Relaxed structures: RhPt2Bi4

Films of RhPt2Bi4 with (001) faces were cut to different thicknesses. Each has the bulk's composition, and bare surfaces. Indices refer to the conventional cell of the ordered crystal (C2/m). The in-plane lattice was held at the bulk's, and all atoms relaxed.

The (001) surface of RhPt2Bi4 (C2/m), 6.1 Å film, relaxed in r2SCAN:
7
Lattice="6.9635 0.0194 0 -1.2613 3.9776 0 0 0 18.5657" pbc="T T F"
Bi 1.215 2.574 6.728
Bi 4.082 1.294 8.077
Pt -0.358 2.075 8.744
Rh 2.199 2.886 9.283
Pt 4.756 3.697 9.822
Bi 1.578 0.5 10.489
Bi 3.183 3.198 11.838

The (001) surface of RhPt2Bi4 (C2/m), 6.1 Å film, relaxed in PBEsol:
7
Lattice="6.8981 0.0067 0 -1.2566 3.9628 0 0 0 18.5657" pbc="T T F"
Bi 1.202 2.562 6.732
Bi 4.029 1.277 8.077
Pt -0.362 2.066 8.755
Rh 2.173 2.87 9.283
Pt 4.709 3.674 9.811
Bi 1.575 0.499 10.489
Bi 3.145 3.178 11.834

The (001) surface of RhPt2Bi4 (C2/m), 12.1 Å film, relaxed in r2SCAN:
14
Lattice="6.9635 0.0194 0 -1.2613 3.9776 0 0 0 24.6159" pbc="T T F"
Bi 2.006 2.825 6.656
Pt -0.195 2.127 7.972
Bi 4.298 1.363 8.614
Rh 2.131 2.864 9.413
Bi 1.035 0.328 9.621
Pt 4.391 3.581 10.804
Bi 2.109 2.857 12.192
Bi 5.75 1.823 12.424
Pt 3.468 1.1 13.812
Bi 1.122 0.356 14.995
Rh 5.728 1.816 15.203
Bi 3.56 3.318 16.002
Pt 1.09 2.534 16.644
Bi 5.852 1.856 17.96

The (001) surface of RhPt2Bi4 (C2/m), 12.1 Å film, relaxed in PBEsol:
14
Lattice="6.8981 0.0067 0 -1.2566 3.9628 0 0 0 24.6159" pbc="T T F"
Bi 2.054 2.832 6.692
Pt -0.163 2.129 7.962
Bi 4.298 1.363 8.695
Rh 2.118 2.852 9.435
Bi 1.038 0.329 9.624
Pt 4.348 3.559 10.817
Bi 2.057 2.833 12.195
Bi 5.72 1.814 12.421
Pt 3.428 1.087 13.799
Bi 1.097 0.348 14.992
Rh 5.658 1.794 15.181
Bi 3.478 3.284 15.921
Pt 1.042 2.511 16.654
Bi 5.722 1.815 17.924

The (001) surface of RhPt2Bi4 (C2/m), 18.2 Å film, relaxed in r2SCAN:
21
Lattice="6.9635 0.0194 0 -1.2613 3.9776 0 0 0 30.666" pbc="T T F"
Bi 2.018 2.829 6.584
Pt -0.171 2.135 7.915
Bi 4.332 1.374 8.59
Rh 2.163 2.875 9.331
Bi 1.047 0.332 9.559
Pt 4.415 3.589 10.776
Bi 2.091 2.852 12.079
Bi 5.727 1.816 12.459
Pt 3.391 1.075 13.727
Bi 1.039 0.33 15.084
Rh 5.66 1.795 15.333
Bi 3.316 3.24 15.582
Pt 0.964 2.495 16.939
Bi 5.592 1.773 18.207
Bi 2.265 0.718 18.587
Pt 5.643 3.978 19.89
Bi 3.309 3.238 21.107
Rh 2.192 0.695 21.335
Bi 0.023 2.196 22.076
Pt 4.526 1.435 22.751
Bi 2.338 0.741 24.082

The (001) surface of RhPt2Bi4 (C2/m), 18.2 Å film, relaxed in PBEsol:
21
Lattice="6.8981 0.0067 0 -1.2566 3.9628 0 0 0 30.666" pbc="T T F"
Bi 2.084 2.842 6.65
Pt -0.122 2.142 7.935
Bi 4.347 1.378 8.694
Rh 2.168 2.868 9.385
Bi 1.067 0.338 9.591
Pt 4.388 3.572 10.821
Bi 2.055 2.832 12.112
Bi 5.71 1.811 12.488
Pt 3.369 1.068 13.741
Bi 1.029 0.326 15.073
Rh 5.603 1.777 15.333
Bi 3.28 3.221 15.593
Pt 0.939 2.478 16.925
Bi 5.496 1.743 18.178
Bi 2.253 0.715 18.554
Pt 5.561 3.944 19.845
Bi 3.241 3.209 21.075
Rh 2.14 0.679 21.281
Bi -0.039 2.168 21.972
Pt 4.431 1.405 22.732
Bi 2.224 0.705 24.016
